Relaxed structures: ScMnNi4

In ScMnNi4, one Ni atom in 16 was replaced by Li or Cu. All runs used one cell of 24 atoms, in which the atoms and the lattice relaxed.

ScMnNi4 (F-43m), spin-polarized, relaxed in HSE06:
{"group": "F-43m", "cell": {"a": 6.779}, "sites": [["Mn", "4c", 0.25, 0.25, 0.25], ["Ni", "16e", 0.1243, 0.1243, 0.6243], ["Sc", "4a", 0, 0, 0]]}

Li substituting for Ni in ScMnNi4 (F-43m), 1 in 16, spin-polarized, relaxed in r2SCAN:
{"group": "R3m", "cell": {"a": 9.566, "c": 11.586}, "sites": [["Li", "3a", 0, 0, 0.6239], ["Mn", "3a", 0, 0, 0.2483], ["Mn", "9b", 0.169, 0.3381, 0.5835], ["Ni", "9b", 0.0003, 0.5002, 0.6243], ["Ni", "9b", 0.0835, 0.1669, 0.7925], ["Ni", "9b", 0.1654, 0.0827, 0.4576], ["Ni", "18c", 0.0829, 0.4153, 0.7917], ["Sc", "3a", 0, 0, 0.0019], ["Sc", "9b", 0.0052, 0.5026, 0.0005]]}

Li substituting for Ni in ScMnNi4 (F-43m), 1 in 16, spin-polarized, relaxed in PBEsol:
{"group": "R3m", "cell": {"a": 9.481, "c": 11.497}, "sites": [["Li", "3a", 0, 0, 0.624], ["Mn", "3a", 0, 0, 0.2488], ["Mn", "9b", 0.1693, 0.3386, 0.5832], ["Ni", "9b", 0.0003, 0.5001, 0.6245], ["Ni", "9b", 0.0835, 0.1671, 0.7916], ["Ni", "9b", 0.1658, 0.0829, 0.4587], ["Ni", "18c", 0.0829, 0.4155, 0.7917], ["Sc", "3a", 0, 0, 0.0015], ["Sc", "9b", 0.0048, 0.5024, 0.0005]]}

Li substituting for Ni in ScMnNi4 (F-43m), 1 in 16, spin-polarized, relaxed in HSE06:
{"group": "R3m", "cell": {"a": 9.72, "c": 11.538}, "sites": [["Li", "3a", 0, 0, 0.6239], ["Mn", "3a", 0, 0, 0.2482], ["Mn", "9b", 0.1692, 0.3385, 0.5844], ["Ni", "9b", 0.0831, 0.1661, 0.7898], ["Ni", "9b", 0.1645, 0.0823, 0.4598], ["Ni", "9b", 0.1667, 0.3334, 0.9573], ["Ni", "18c", 0.0839, 0.4162, 0.7913], ["Sc", "3a", 0, 0, 0.0009], ["Sc", "9b", 0.0073, 0.5036, 0.0016]]}

Cu substituting for Ni in ScMnNi4 (F-43m), 1 in 16, spin-polarized, relaxed in r2SCAN:
{"group": "R3m", "cell": {"a": 9.543, "c": 11.64}, "sites": [["Cu", "3a", 0, 0, 0.6245], ["Mn", "3a", 0, 0, 0.2493], ["Mn", "9b", 0.168, 0.336, 0.5832], ["Ni", "9b", 0.0839, 0.1678, 0.7931], ["Ni", "9b", 0.1661, 0.0831, 0.4573], ["Ni", "9b", 0.1667, 0.3334, 0.9577], ["Ni", "18c", 0.0836, 0.4161, 0.7918], ["Sc", "3a", 0, 0, 0.0012], ["Sc", "9b", 0.0019, 0.501, 0]]}

Cu substituting for Ni in ScMnNi4 (F-43m), 1 in 16, spin-polarized, relaxed in PBEsol:
{"group": "R3m", "cell": {"a": 9.463, "c": 11.555}, "sites": [["Cu", "3a", 0, 0, 0.6246], ["Mn", "3a", 0, 0, 0.2496], ["Mn", "9b", 0.1682, 0.3363, 0.5831], ["Ni", "9b", 0, 0.5, 0.6245], ["Ni", "9b", 0.0838, 0.1677, 0.7929], ["Ni", "9b", 0.1664, 0.0832, 0.4575], ["Ni", "18c", 0.0835, 0.4162, 0.7918], ["Sc", "3a", 0, 0, 0.0011], ["Sc", "9b", 0.0017, 0.5009, 0]]}

Cu substituting for Ni in ScMnNi4 (F-43m), 1 in 16, spin-polarized, relaxed in HSE06:
{"group": "R3m", "cell": {"a": 9.64, "c": 11.693}, "sites": [["Cu", "3a", 0, 0, 0.6246], ["Mn", "3a", 0, 0, 0.2481], ["Mn", "9b", 0.1689, 0.3378, 0.5836], ["Ni", "9b", 0.0835, 0.167, 0.7936], ["Ni", "9b", 0.1649, 0.0825, 0.4568], ["Ni", "9b", 0.1669, 0.3337, 0.9576], ["Ni", "18c", 0.084, 0.4163, 0.7917], ["Sc", "3a", 0, 0, 0.0015], ["Sc", "9b", 0.003, 0.5015, 0.0003]]}
